Relaxed structures: SrHOI

Hydrostatic pressure was applied to SrHOI. The atoms and the lattice relaxed at each pressure.

SrHOI (P63mc), relaxed in optB88-vdW (CP2K):
{"group": "P6_3mc", "cell": {"a": 4.275, "c": 11.523}, "sites": [["H", "2a", 0, 0, 0.1388], ["I", "2b", "1/3", "2/3", 0.2997], ["O", "2a", 0, 0, 0.0535], ["Sr", "2b", "1/3", "2/3", 0.0008]]}

SrHOI (P63mc), at 1.5 GPa, relaxed in r2SCAN (our DFT code):
{"group": "P6_3mc", "cell": {"a": 4.222, "c": 11.342}, "sites": [["H", "2a", 0, 0, 0.1389], ["I", "2b", "1/3", "2/3", 0.2989], ["O", "2a", 0, 0, 0.0536], ["Sr", "2b", "1/3", "2/3", 0.0013]]}

SrHOI (P63mc), at 1.5 GPa, relaxed in PBEsol (our DFT code):
{"group": "P6_3mc", "cell": {"a": 4.158, "c": 11.225}, "sites": [["H", "2a", 0, 0, 0.1414], ["I", "2b", "1/3", "2/3", 0.2972], ["O", "2a", 0, 0, 0.0539], ["Sr", "2b", "1/3", "2/3", 0.0002]]}

SrHOI (P63mc), at 1.5 GPa, relaxed in optB88-vdW (CP2K):
{"group": "P6_3mc", "cell": {"a": 4.22, "c": 11.356}, "sites": [["H", "2a", 0, 0, 0.1407], ["I", "2b", "1/3", "2/3", 0.2979], ["O", "2a", 0, 0, 0.0541], ["Sr", "2b", "1/3", "2/3", 0.0001]]}

SrHOI (P63mc), at 3 GPa, relaxed in r2SCAN (our DFT code):
{"group": "P6_3mc", "cell": {"a": 4.174, "c": 11.207}, "sites": [["H", "2a", 0, 0, 0.1406], ["I", "2b", "1/3", "2/3", 0.2974], ["O", "2a", 0, 0, 0.0542], ["Sr", "2b", "1/3", "2/3", 0.0005]]}

SrHOI (P63mc), at 3 GPa, relaxed in PBEsol (our DFT code):
{"group": "P6_3mc", "cell": {"a": 4.112, "c": 11.095}, "sites": [["H", "2a", 0, 0, 0.1431], ["I", "2b", "1/3", "2/3", 0.2957], ["O", "2a", 0, 0, 0.0546], ["Sr", "2b", "1/3", "2/3", 0.9994]]}

SrHOI (P63mc), at 3 GPa, relaxed in optB88-vdW (CP2K):
{"group": "P6_3mc", "cell": {"a": 4.172, "c": 11.223}, "sites": [["H", "2a", 0, 0, 0.1423], ["I", "2b", "1/3", "2/3", 0.2965], ["O", "2a", 0, 0, 0.0548], ["Sr", "2b", "1/3", "2/3", 0.9993]]}

SrHOI (P63mc), at 6 GPa, relaxed in r2SCAN (our DFT code):
{"group": "P6_3mc", "cell": {"a": 4.095, "c": 10.997}, "sites": [["H", "2a", 0, 0, 0.1433], ["I", "2b", "1/3", "2/3", 0.2951], ["O", "2a", 0, 0, 0.0554], ["Sr", "2b", "1/3", "2/3", 0.999]]}

SrHOI (P63mc), at 6 GPa, relaxed in PBEsol (our DFT code):
{"group": "P6_3mc", "cell": {"a": 4.034, "c": 10.893}, "sites": [["H", "2a", 0, 0, 0.1459], ["I", "2b", "1/3", "2/3", 0.2933], ["O", "2a", 0, 0, 0.0558], ["Sr", "2b", "1/3", "2/3", 0.9977]]}

SrHOI (P63mc), at 6 GPa, relaxed in LDA (VASP):
{"group": "P6_3mc", "cell": {"a": 3.997, "c": 10.795}, "sites": [["H", "2a", 0, 0, 0.1477], ["I", "2b", "1/3", "2/3", 0.292], ["O", "2a", 0, 0, 0.0562], ["Sr", "2b", "1/3", "2/3", 0.9969]]}

SrHOI (P63mc), at 6 GPa, relaxed in optB88-vdW (CP2K):
{"group": "P6_3mc", "cell": {"a": 4.091, "c": 11.02}, "sites": [["H", "2a", 0, 0, 0.1451], ["I", "2b", "1/3", "2/3", 0.294], ["O", "2a", 0, 0, 0.0561], ["Sr", "2b", "1/3", "2/3", 0.9976]]}
